Relaxed structures: TmZnSn

In TmZnSn, every Tm atom was replaced by Y, Er or Lu. Each began in the structure of TmZnSn, and the atoms and the lattice relaxed within its symmetry.

YZnSn (P63/mmc), unstable to distortion according to a learned potential, relaxed in PBEsol (VASP):
{"group": "P6_3/mmc", "cell": {"a": 4.549, "c": 7.273}, "sites": [["Sn", "2d", "1/3", "2/3", 0.75], ["Y", "2a", 0, 0, 0], ["Zn", "2c", "1/3", "2/3", 0.25]]}

YZnSn (P63/mmc), unstable to distortion according to a learned potential, relaxed in r2SCAN (our DFT code):
{"group": "P6_3/mmc", "cell": {"a": 4.553, "c": 7.528}, "sites": [["Sn", "2d", "1/3", "2/3", 0.75], ["Y", "2a", 0, 0, 0], ["Zn", "2c", "1/3", "2/3", 0.25]]}

ErZnSn (P63/mmc), spin-polarized, unstable to distortion according to a learned potential, relaxed in PBEsol (VASP) (doubtful):
{"group": "P6_3/mmc", "cell": {"a": 4.621, "c": 7.081}, "sites": [["Er", "2a", 0, 0, 0], ["Sn", "2d", "1/3", "2/3", 0.75], ["Zn", "2c", "1/3", "2/3", 0.25]]}

ErZnSn (P63/mmc), spin-polarized, unstable to distortion according to a learned potential, relaxed in r2SCAN (our DFT code):
{"group": "P6_3/mmc", "cell": {"a": 4.589, "c": 7.3}, "sites": [["Er", "2a", 0, 0, 0], ["Sn", "2d", "1/3", "2/3", 0.75], ["Zn", "2c", "1/3", "2/3", 0.25]]}

LuZnSn (P63/mmc), unstable to distortion according to a learned potential, relaxed in PBEsol (VASP):
{"group": "P6_3/mmc", "cell": {"a": 4.588, "c": 6.795}, "sites": [["Lu", "2a", 0, 0, 0], ["Sn", "2d", "1/3", "2/3", 0.75], ["Zn", "2c", "1/3", "2/3", 0.25]]}

LuZnSn (P63/mmc), unstable to distortion according to a learned potential, relaxed in r2SCAN (our DFT code):
{"group": "P6_3/mmc", "cell": {"a": 4.578, "c": 7.001}, "sites": [["Lu", "2a", 0, 0, 0], ["Sn", "2d", "1/3", "2/3", 0.75], ["Zn", "2c", "1/3", "2/3", 0.25]]}
